ZnCdSn2O6 (R32)

ZnCdSn2O6 was built from CdSnO3 (R-3c) by replacing 50% of the Cd by Zn in an ordered pattern.

Structure relaxed by HSE06 in the program VASP. Relaxed separately: r2SCAN (VASP) and PBEsol+U (VASP; U = 7.5 eV on Zn d).

Computing times, on virtual CPUs of a shared Intel Xeon server
Method | k-points | One run
HSE06 (VASP) | 3×3×3 | 5.3 min on 8 CPUs
r2SCAN (VASP) | 6×6×6 | 4.7 min on 2 CPUs
PBEsol+U (VASP) | 6×6×6 | 2 min on 1 CPU
MN15-L (VASP) | 6×6×6 | 13 min on 4 CPUs
DD-r2SCANH (VASP) | 3×3×3 | 98 s on 12 CPUs
One run is the wall time to compute the 10-atom cell from scratch, at fixed geometry with those k-points, plus any analysis of its bands, orbitals and charges, which differs between methods. One run of DD-r2SCANH (VASP) leaves out the run for its permittivity. Semilocal runs correct the energies, forces and stresses of HSE06 (VASP) for a coarse k-mesh, and a single run's time leaves them out.

A machine-learned potential finds that this structure, once disturbed, distorts and gains at least 22 meV per atom. Optical values are for the mean permittivity over polarisations, from direct transitions, broadened by 0.1 eV or more, and lack excitons, local fields and phonons. They have a k-mesh of their own (14×14×14), which can leave them a few per cent off. For HSE06 they come from its own bands, often on a coarser mesh. The onset of absorption is not the band gap. In tests on known crystals, it was typically 23% too low in PBEsol and 8% too low in r2SCAN, but 9% too high with the hybrid HSE06. In tests on transparent crystals, the index at 589 nm was typically 11% too high in PBEsol and 6% too high in r2SCAN, and 3 or 4% off with the hybrid HSE06. The HSE06 k-mesh is coarse, which can put its gap about 0.05 eV off.

The crystal is trigonal (R32). Its primitive cell in fractional coordinates:
a, b, c = 5.62, 5.62, 5.62 Å; α, β, γ = 57.78°, 57.78°, 57.78°
O 0.1139 0.3861 0.75
O 0.8574 0.6426 0.25
O 0.75 0.1139 0.3861
O 0.25 0.8574 0.6426
O 0.3861 0.75 0.1139
O 0.6426 0.25 0.8574
Zn 0.75 0.75 0.75
Cd 0.25 0.25 0.25
Sn 0.4994 0.4994 0.4994
Sn 0.0006 0.0006 0.0006

At 0 K, the machine-learned potential MACE-MPA-0 finds it unstable, with imaginary vibration at the zone centre (down to 87i cm⁻¹).

Band gap (eV): HSE06 gives 2.71, r2SCAN gives 1.65, PBEsol+U gives 1.02
Formation energy (eV/atom): HSE06 gives −1.510, r2SCAN gives −1.675
Volume per atom (Å³): HSE06 gives 11.91, r2SCAN gives 11.95, PBEsol+U gives 11.83
Onset of strong absorption (10 per μm), in eV: HSE06 gives 4.43, r2SCAN gives 3.48
Reflectance at 589 nm (%): HSE06 gives 10.5, r2SCAN gives 14.4
Refractive index at 589 nm: HSE06 gives 1.96, r2SCAN gives 2.22

In HSE06 the valence edge is mainly O p; the conduction edge is mainly Sn s and O s. The hybrid DD-r2SCANH in the program VASP disagrees on the band gap, giving 3.40 eV. TASK in the program GPAW has no result, as it didn't converge within the allowed steps.